Relaxed structures: KInHf2O6

Hydrostatic pressure was applied to KInHf2O6. The atoms and the lattice relaxed at each pressure.

KInHf2O6 (P4/mmm), unstable to distortion according to a learned potential, relaxed in PBEsol (Quantum ESPRESSO):
{"group": "P4/mmm", "cell": {"a": 4.072, "c": 8.111}, "sites": [["Hf", "2g", 0, 0, 0.2462], ["In", "1c", 0.5, 0.5, 0], ["K", "1d", 0.5, 0.5, 0.5], ["O", "1a", 0, 0, 0], ["O", "1b", 0, 0, 0.5], ["O", "4i", 0, 0.5, 0.2106]]}

KInHf2O6 (P4/mmm), at 2.5 GPa, relaxed in r2SCAN (VASP):
{"group": "P4/mmm", "cell": {"a": 4.046, "c": 8.058}, "sites": [["Hf", "2g", 0, 0, 0.2465], ["In", "1c", 0.5, 0.5, 0], ["K", "1d", 0.5, 0.5, 0.5], ["O", "1a", 0, 0, 0], ["O", "1b", 0, 0, 0.5], ["O", "4i", 0, 0.5, 0.2101]]}

KInHf2O6 (P4/mmm), at 2.5 GPa, relaxed in PBEsol (Quantum ESPRESSO):
{"group": "P4/mmm", "cell": {"a": 4.049, "c": 8.081}, "sites": [["Hf", "2g", 0, 0, 0.2466], ["In", "1c", 0.5, 0.5, 0], ["K", "1d", 0.5, 0.5, 0.5], ["O", "1a", 0, 0, 0], ["O", "1b", 0, 0, 0.5], ["O", "4i", 0, 0.5, 0.2102]]}

KInHf2O6 (P4/mmm), at 5 GPa, relaxed in r2SCAN (VASP):
{"group": "P4/mmm", "cell": {"a": 4.025, "c": 8.032}, "sites": [["Hf", "2g", 0, 0, 0.2469], ["In", "1c", 0.5, 0.5, 0], ["K", "1d", 0.5, 0.5, 0.5], ["O", "1a", 0, 0, 0], ["O", "1b", 0, 0, 0.5], ["O", "4i", 0, 0.5, 0.2099]]}

KInHf2O6 (P4/mmm), at 5 GPa, relaxed in PBEsol (Quantum ESPRESSO):
{"group": "P4/mmm", "cell": {"a": 4.027, "c": 8.053}, "sites": [["Hf", "2g", 0, 0, 0.247], ["In", "1c", 0.5, 0.5, 0], ["K", "1d", 0.5, 0.5, 0.5], ["O", "1a", 0, 0, 0], ["O", "1b", 0, 0, 0.5], ["O", "4i", 0, 0.5, 0.2098]]}

KInHf2O6 (P4/mmm), at 7.5 GPa, relaxed in r2SCAN (VASP):
{"group": "P4/mmm", "cell": {"a": 4.006, "c": 8.007}, "sites": [["Hf", "2g", 0, 0, 0.2472], ["In", "1c", 0.5, 0.5, 0], ["K", "1d", 0.5, 0.5, 0.5], ["O", "1a", 0, 0, 0], ["O", "1b", 0, 0, 0.5], ["O", "4i", 0, 0.5, 0.2096]]}

KInHf2O6 (P4/mmm), at 7.5 GPa, relaxed in PBEsol (Quantum ESPRESSO):
{"group": "P4/mmm", "cell": {"a": 4.006, "c": 8.027}, "sites": [["Hf", "2g", 0, 0, 0.2474], ["In", "1c", 0.5, 0.5, 0], ["K", "1d", 0.5, 0.5, 0.5], ["O", "1a", 0, 0, 0], ["O", "1b", 0, 0, 0.5], ["O", "4i", 0, 0.5, 0.2093]]}
